TaNb2Si3Ge3 (C2)

This crystal was modelled from TiNb2Ge6 (C222) by replacing 50% of the Ge by Si in an ordered pattern, then replacing Ti by Ta.

Our DFT code relaxed the cell in r2SCAN, with our DFT code's soft PAW datasets, plane waves to 500 eV, Gaussian smearing of 0.1 eV. A copy was also relaxed with the hybrid HSE06 (our DFT code), PBEsol (our DFT code) and the machine-learned potential SevenNet-l3i5.

Computing times, on virtual CPUs of a shared AMD EPYC server
Method | k-points | One run
r2SCAN (our DFT code) | 8×8×5 | 1.8 min on 1 CPU
r2SCAN (GPAW) | 8×8×5 | not given
PBEsol (our DFT code) | 8×8×5 | 59 s on 1 CPU
r2SCAN+SOC (our DFT code) | 8×8×5 | 2.4 min on 2 CPUs
HSE06 (our DFT code) | 8×8×5 | 1.7 min on 6 CPUs
SevenNet-l3i5 | n/a | under 1 s on 1 CPU
PBEsol+DMFT (w2dynamics) | 8×8×6 | not given
One run is the wall time to compute the 9-atom cell from scratch, at fixed geometry with those k-points, plus any analysis of its bands, orbitals and charges, which differs between methods. DMFT's k-points and times are for primitive cells, which can have fewer atoms, and one run covers its bands and all the iterations of its loop.

HSE06 tends to make a metal's bands too wide and its moments too large, so a GGA is often nearer to measurement. The density of states is a broadened average over interpolated bands, and can be 20% or more from the value at the Fermi level itself.

Formation energy (eV/atom): r2SCAN gives −0.375, HSE06 gives −0.463, PBEsol gives −0.501, SevenNet-l3i5 gives −0.395
Volume per atom (Å³): r2SCAN gives 15.30, HSE06 gives 15.17, PBEsol gives 15.09, SevenNet-l3i5 gives 15.63
Bulk modulus (GPa): SevenNet-l3i5 gives 148
Density of states at E_F (states/eV per atom): r2SCAN gives 0.36, HSE06 gives 0.31, PBEsol gives 0.40

It has no band gap in r2SCAN, and the states at the Fermi level are mainly Nb d and Ta d. It has none in HSE06 either. Dynamical mean-field theory (PBEsol+DMFT in w2dynamics; U = 3 eV and J = 0.48 eV on Nb d) describes the paramagnet at 600 K. Such results depend on U and J. The paramagnet is a Fermi liquid. It has a mass enhancement of 1.0 and no large unscreened d moment.

At 0 K, SevenNet-l3i5 finds no imaginary vibration in a supercell of 72 atoms.

The crystal is monoclinic (C2). Its primitive cell in POSCAR format:
TaNb2Si3Ge3
1.0
2.4414 -4.2281 0
2.4414 4.2281 0
0.0001 0 6.6702
Ta Si Ge Nb
1 3 3 2
Direct
0.9979 0.0021 0
0.6602 0.3398 0
0.1788 0.34 0.3335
0.66 0.8212 0.6665
0.3387 0.6613 0
0.8229 0.6606 0.3335
0.3394 0.1771 0.6665
0.9981 0.496 0.6679
0.504 0.0019 0.3321